Relaxed structures: AuTeI

Films of AuTeI with (001) faces were cut to different thicknesses. Each has the bulk's composition, and bare surfaces. The in-plane lattice was held at the bulk's, and all atoms relaxed.

AuTeI (P21/c), relaxed in r2SCAN (VASP):
{"group": "P2_1/c", "cell": {"a": 7.662, "b": 7.834, "c": 7.294, "beta": 105.84}, "sites": [["Au", "4e", 0.4621, 0.1349, 0.2325], ["I", "4e", 0.1865, 0.0799, 0.3906], ["Te", "4e", 0.3402, 0.6378, 0.5144]]}

AuTeI (P21/c), relaxed in PBEsol (GPAW):
{"group": "P2_1/c", "cell": {"a": 7.282, "b": 7.678, "c": 7.325, "beta": 106.32}, "sites": [["Au", "4e", 0.4637, 0.1368, 0.2318], ["I", "4e", 0.1765, 0.0733, 0.3899], ["Te", "4e", 0.3289, 0.6382, 0.5121]]}

The (001) surface of AuTeI (P21/c), 7.1 Å film, relaxed in r2SCAN (VASP):
12
Lattice="7.6692 0 0 0 7.8325 0 0 0 19.9775" pbc="T T F"
I 4.718 5.156 6.329
Te 2.075 7.09 7.025
I 7.39 0.054 8.298
Au 3.309 1.057 8.387
Au 3.024 5.007 8.385
Te 4.266 3.044 9.704
Te 1.228 4.788 10.274
Au 2.47 2.826 11.593
Au 2.185 6.775 11.591
I 5.773 7.779 11.68
Te 3.419 0.743 12.953
I 0.776 2.676 13.648

The (001) surface of AuTeI (P21/c), 7.1 Å film, relaxed in PBEsol (GPAW):
12
Lattice="7.2811 0 0 0 7.678 0 0 0 19.9775" pbc="T T F"
I 4.464 5.015 6.208
Te 1.927 6.895 6.979
I 6.864 0 8.308
Au 3.16 0.938 8.436
Au 2.879 4.844 8.351
Te 4.115 2.936 9.729
Te 1.1 4.742 10.249
Au 2.056 6.74 11.541
Au 2.336 2.834 11.627
I 5.633 0 11.669
Te 3.288 0.783 12.999
I 0.752 2.663 13.769

The (001) surface of AuTeI (P21/c), 10.7 Å film, relaxed in r2SCAN (VASP):
18
Lattice="7.6692 0 0 0 7.8325 0 0 0 23.5521" pbc="T T F"
I 4.659 5.107 6.286
Te 2.073 7.099 7.014
I 7.392 0.004 8.377
Au 3.219 1.083 8.443
Au 3.008 5.023 8.388
Te 4.079 3.045 9.854
Te 1.207 4.945 10.269
I 4.801 6.832 10.895
Au 2.078 2.828 11.598
Au 2.328 6.744 11.955
I 7.275 2.916 12.657
Te 3.199 1.029 13.283
Te 0.327 6.961 13.698
Au 1.187 4.999 15.109
Au 1.398 1.107 15.164
I 4.683 3.92 15.175
Te 2.333 3.183 16.538
I 7.416 1.191 17.266

The (001) surface of AuTeI (P21/c), 10.7 Å film, relaxed in PBEsol (GPAW):
18
Lattice="7.2811 0 0 0 7.678 0 0 0 23.5521" pbc="T T F"
I 4.492 5.112 6.198
Te 2.003 6.949 6.998
Au 2.937 4.903 8.382
Au 3.19 1.012 8.473
I 6.959 7.66 8.471
Te 4.027 2.987 9.879
Te 1.102 4.814 10.231
I 4.621 6.747 10.891
Au 2.029 2.751 11.603
Au 2.154 6.59 11.95
I 6.843 2.908 12.661
Te 3.081 0.975 13.321
Te 0.156 6.826 13.674
I 4.505 3.821 15.081
Au 0.993 4.851 15.079
Au 1.246 1.064 15.17
Te 2.18 3.11 16.554
I 6.972 1.273 17.354

The (001) surface of AuTeI (P21/c), 14.3 Å film, relaxed in r2SCAN (VASP):
24
Lattice="7.6692 0 0 0 7.8325 0 0 0 27.1268" pbc="T T F"
I 4.649 4.985 6.33
Te 2.046 7.087 6.975
I 7.325 7.793 8.265
Au 3.13 1.079 8.438
Au 2.95 5.016 8.385
Te 3.936 3.032 9.898
Te 1.151 4.986 10.258
I 4.748 7.02 10.846
Au 1.941 2.872 11.662
Au 2.29 6.758 11.947
I 7.181 3.109 12.822
Te 2.996 1.05 13.384
Te 0.323 6.782 13.743
I 3.806 4.723 14.304
Au 1.028 1.074 15.18
Au 1.377 4.96 15.465
I 6.239 0.813 16.281
Te 2.168 2.846 16.868
Te 7.051 4.801 17.229
Au 0.368 2.816 18.742
Au 0.188 6.754 18.689
I 3.662 0.04 18.862
Te 1.272 0.746 20.152
I 6.338 2.848 20.797

The (001) surface of AuTeI (P21/c), 14.3 Å film, relaxed in PBEsol (GPAW):
24
Lattice="7.2811 0 0 0 7.678 0 0 0 27.1268" pbc="T T F"
I 4.517 5.003 6.238
Te 2.022 6.922 6.954
Au 2.915 4.89 8.385
I 6.948 7.618 8.376
Au 3.137 0.994 8.47
Te 3.903 2.959 9.929
Te 1.08 4.872 10.223
I 4.65 6.905 10.881
Au 1.912 2.809 11.674
Au 2.181 6.598 11.944
I 6.777 3.131 12.849
Te 2.935 1.01 13.4
Te 0.216 6.668 13.727
I 3.654 4.547 14.278
Au 0.969 1.08 15.183
Au 1.239 4.869 15.453
I 5.781 0.773 16.246
Te 2.07 2.806 16.904
Te 6.528 4.719 17.198
Au 0.235 2.788 18.742
Au 0.014 6.684 18.657
I 3.483 0.06 18.751
Te 1.128 0.756 20.173
I 5.915 2.675 20.889
